Trigonal MnRuCo2Ge2 from first principles

The starting structure is that of MnCoGe (P6_3/mmc), with half of the Mn replaced by Ru in one ordered arrangement.

Method
PBE: plane-wave DFT (GPAW), gave the structure
PET-OMat-S: machine-learned potential, relaxed for itself

Computing times, on virtual CPUs of a shared server
Method | k-points | One run
PBE (GPAW) | 10×10×7 | 81 s on 8 CPUs
PET-OMat-S | n/a | under 1 s on 1 CPU
One run is the wall time to compute the 6-atom cell from scratch, at fixed geometry with those k-points, plus any analysis of its bands, orbitals and charges, which differs between methods.

The density of states is a broadened average over interpolated bands, and can be 20% or more from the value at the Fermi level itself. The formation energy's elemental references include antiferromagnetic fcc Mn. Bulk MnRuCo2Ge2 was computed with parallel spins. At its relaxed geometry under PBE, the lower of two antiparallel starts ends about 35 meV per magnetic atom higher, and no other order was tried.

Structure
data_MnRuCo2Ge2
_symmetry_space_group_name_H-M 'P-3m1'
_symmetry_Int_Tables_number 164
_cell_length_a 4.075
_cell_length_b 4.075
_cell_length_c 5.294
_cell_angle_alpha 90
_cell_angle_beta 90
_cell_angle_gamma 120
loop_
_atom_site_label
_atom_site_fract_x
_atom_site_fract_y
_atom_site_fract_z
Mn1 0 0 0
Co1 0.6667 0.3333 0.174
Ge1 0.3333 0.6667 0.2886
Ru1 0 0 0.5

Stability
At 0 K, PET-OMat-S finds no imaginary vibration in a supercell of 48 atoms.

Properties
Property | Method and value
Formation energy (eV/atom) | PBE gives −0.205, PET-OMat-S gives −0.223
Spin moment per atom (μB) | PBE gives 0.84
Volume per atom (Å³) | PBE gives 12.69, PET-OMat-S gives 12.67
Bulk modulus (GPa) | PET-OMat-S gives 183
Density of states at E_F (states/eV per atom) | PBE gives 0.44

It has no band gap in PBE, and the states at the Fermi level are mainly Co d and Ru d.